Tetragonal BaCu2GeS4 from first principles

This crystal was modelled from CaCu2GeS4 (I-42m) by replacing Ca by Ba.

Structure relaxed by HSE06 in the program VASP. Relaxed separately: r2SCAN (VASP) and the machine-learned potential MACE-MPA-0.

Computing times, on virtual CPUs of a shared Intel Xeon server
Method | k-points | One run
HSE06 (VASP) | 3×3×3 | 5.9 min on 8 CPUs
r2SCAN (VASP) | 6×6×6 | 4.4 min on 4 CPUs
rSCAN (VASP) | 6×6×6 | 4.6 min on 4 CPUs
RS-DDH (VASP) | 3×3×3 | 3.6 min on 6 CPUs
MACE-MPA-0 | n/a | under 1 s on 1 CPU
One run is the wall time to compute the 8-atom cell from scratch, at fixed geometry with those k-points, plus any analysis of its bands, orbitals and charges, which differs between methods. One run of RS-DDH (VASP) leaves out the run for its permittivity. Semilocal runs correct the energies, forces and stresses of HSE06 (VASP) for a coarse k-mesh, and a single run's time leaves them out.

A machine-learned potential finds that this structure, once disturbed, distorts and gains at least 31 meV per atom. The formation energy's elemental references include the S8 molecule. Optical values are for the mean permittivity over polarisations, from direct transitions, broadened by 0.1 eV or more, and lack excitons, local fields and phonons. They have a k-mesh of their own (10×10×10), which can leave them a few per cent off. For HSE06 they come from its own bands, often on a coarser mesh. The onset of absorption is not the band gap. In tests on known crystals, it was typically 23% too low in PBEsol and 8% too low in r2SCAN, but 9% too high with the hybrid HSE06. In tests on transparent crystals, the index at 589 nm was typically 11% too high in PBEsol and 6% too high in r2SCAN, and 3 or 4% off with the hybrid HSE06. The HSE06 k-mesh is coarse, which can put its gap about 0.05 eV off.

The crystal is tetragonal (I-42m). Its primitive cell in extended XYZ format, in Å:
8
Lattice="-3.1995 3.1995 4.2393 3.1995 -3.1995 4.2393 3.1995 3.1995 -4.2393" pbc="T T T"
S 1.242 -1.242 2.892
S 1.957 1.957 1.347
S -1.242 1.242 2.892
S 1.242 1.242 5.586
Ba 0 0 0
Cu 3.2 0 2.12
Cu 0 3.2 2.12
Ge 0 0 4.239

Ba has 8 S at 3.08 to 3.38 Å; Cu has 4 S at 2.44 Å; Ge has 4 S at 2.21 Å.

At 0 K, MACE-MPA-0 finds almost no stiffness against one strain.

Property | HSE06 | r2SCAN | MACE-MPA-0
Band gap (eV) | 2.07 | 1.12 | n/a
Formation energy (eV/atom) | −0.916 | −0.919 | −0.759
Volume per atom (Å³) | 21.70 | 21.43 | 22.13
Onset of strong absorption (10 per μm), in eV | 3.35 | 2.25 | n/a
Reflectance at 589 nm (%) | 18.8 | 28.7 | n/a
Refractive index at 589 nm | 2.53 | 3.29 | n/a

In HSE06 the gap is direct. PBEsol+D3(BJ) in the program Quantum ESPRESSO disagrees on the band gap, giving 0.58 eV.